Relaxed structures: MoSnSi

In MoSnSi, one Sn atom in 9 was replaced by Al, In or Bi. All runs used one cell of 27 atoms, in which the atoms and the lattice relaxed.

Al substituting for Sn in MoSnSi (P3212), 1 in 9, relaxed in PBEsol:
27
Lattice="7.3285 -4.2503 0.0065 0 -8.5006 0 -2.449 4.2503 -6.9349" pbc="T T T"
Si 3.715 -4.985 -6.922
Mo 3.654 -2.094 -6.927
Sn -1.205 0.674 -6.896
Sn -1.248 -3.576 -4.661
Mo 3.686 -6.36 -4.612
Si 1.16 -4.985 -4.628
Sn 3.631 -3.55 -4.589
Mo 1.221 -2.094 -4.623
Si 3.599 -0.737 -4.606
Sn 1.193 0.693 -4.621
Mo -1.184 2.156 -4.61
Si -1.214 -0.789 -4.534
Sn 4.881 -9.876 -2.305
Mo 2.383 -8.562 -2.29
Si -0.002 -7.138 -2.311
Si 5.029 -6.951 -2.311
Sn 2.443 -5.626 -2.31
Mo 4.942 -4.312 -2.325
Mo -0.002 -4.222 -2.311
Si 2.296 -2.7 -2.304
Al -0.002 -1.384 -2.311
Si 1.21 -0.789 -0.088
Sn 3.694 -7.801 -0.026
Mo 1.18 -6.344 -0.012
Si 3.725 -4.988 -0.01
Sn 6.132 -3.558 0.005
Mo 3.638 -2.109 -0.003

In substituting for Sn in MoSnSi (P3212), 1 in 9, relaxed in PBEsol:
27
Lattice="7.3829 -4.2592 -0.0052 0 -8.5184 0 -2.456 4.2592 -6.9611" pbc="T T T"
Si 3.754 -5.008 -6.961
Mo -1.259 -2.106 -6.955
Si 1.286 -0.735 -6.96
Mo 3.662 -2.113 -6.941
Mo 1.268 -2.113 -4.668
Mo 3.727 -6.375 -4.644
Si 1.176 -5.008 -4.647
Sn -1.245 -3.562 -4.64
Sn 3.662 -3.569 -4.638
Si -1.274 -0.743 -4.616
Si 3.644 -0.735 -4.648
Sn 1.201 0.688 -4.635
Mo -1.193 2.154 -4.648
Sn 4.922 -9.909 -2.326
Mo 2.487 -8.544 -2.329
Si 0.002 -7.04 -2.321
Si 4.953 -7.016 -2.319
Sn 2.464 -5.65 -2.321
Mo 0.002 -4.324 -2.321
Mo 4.9 -4.285 -2.319
Si 2.433 -2.757 -2.328
In 0.002 -1.39 -2.321
Sn 3.724 -7.828 -0.009
Sn 1.248 -3.562 -0.001
Sn 6.186 -3.572 -0.012
Mo 3.659 -2.116 -0.003
Si 1.277 -0.743 -0.025

Bi substituting for Sn in MoSnSi (P3212), 1 in 9, relaxed in PBEsol:
27
Lattice="7.4337 -4.2584 0.0024 0 -8.5168 0 -2.4802 4.2584 -7.0157" pbc="T T T"
Sn 1.262 -3.566 -7.004
Mo -1.279 -2.13 -7.015
Si 1.286 -0.749 -7.003
Mo 1.2 2.146 -7.006
Si -1.117 -4.976 -6.949
Mo 3.752 -6.371 -4.684
Si 1.18 -5 -4.674
Sn -1.272 -3.553 -4.652
Sn 3.69 -3.566 -4.686
Mo 1.298 -2.14 -4.664
Si -1.365 -0.718 -4.743
Si 3.666 -0.749 -4.687
Sn 1.208 0.684 -4.674
Mo -1.203 2.129 -4.678
Mo 2.549 -8.548 -2.369
Sn 4.964 -9.909 -2.334
Si 4.88 -7.049 -2.337
Si -0.001 -6.938 -2.338
Sn 2.468 -5.651 -2.34
Mo -0.001 -4.328 -2.338
Mo 4.883 -4.289 -2.305
Si 2.552 -2.791 -2.338
Bi -0.001 -1.355 -2.338
Si 6.252 -9.258 0
Mo 6.134 -6.398 -0.01
Sn 1.271 -3.553 -0.025
Sn 6.224 -3.574 0
